Computed properties of Ce2RuInO6 (P4/mmm)

This crystal was derived from La2TiAlO6 (P4/mmm; itself made from LaAlO3 by substitution) by replacing La by Gd, then replacing Gd by Ce, then replacing Ti by Ru, then replacing Al by In.

How was it computed?
The geometry is from PBEsol (GPAW, 800 eV cutoff) under symmetry constraints. Values from the machine-learned potential SevenNet-0 follow a separate relaxation.

Computing times, on virtual CPUs of a shared server
Method | k-points | One run
PBEsol (GPAW) | 6×6×9 | 6.8 min on 8 CPUs
SevenNet-0 | n/a | under 1 s on 1 CPU
One run is the wall time to compute the 10-atom cell from scratch, at fixed geometry with those k-points, plus any analysis of its bands, orbitals and charges, which differs between methods.

A machine-learned potential finds that this structure, once disturbed, distorts and gains at least 326 meV per atom. PBEsol often misses the gap of magnetic compounds like this one. The spins were started parallel, and another order may lie lower.

Where are the atoms?
The crystal is tetragonal (P4/mmm). Its primitive cell in POSCAR format:
Ce2RuInO6
1.0
5.6803 0 0
0 5.6803 0
0 0 3.9568
O In Ru Ce
6 1 1 2
Direct
0.7567 0.7567 0
0.7567 0.2433 0
0 0 0.5
0.2433 0.2433 0
0.2433 0.7567 0
0.5 0.5 0.5
0.5 0.5 0
0 0 0
0.5 0 0.5
0 0.5 0.5

What is known of its stability?
At 0 K, SevenNet-0 finds it unstable, with imaginary vibration at the zone centre (down to 264i cm⁻¹).

What does the calculation predict?
Property | Method and value
Formation energy (eV/atom) | SevenNet-0 gives −1.974
Volume per atom (Å³) | SevenNet-0 gives 13.40

Local-orbital PBE in the program CP2K has no result, as it didn't converge within the allowed steps.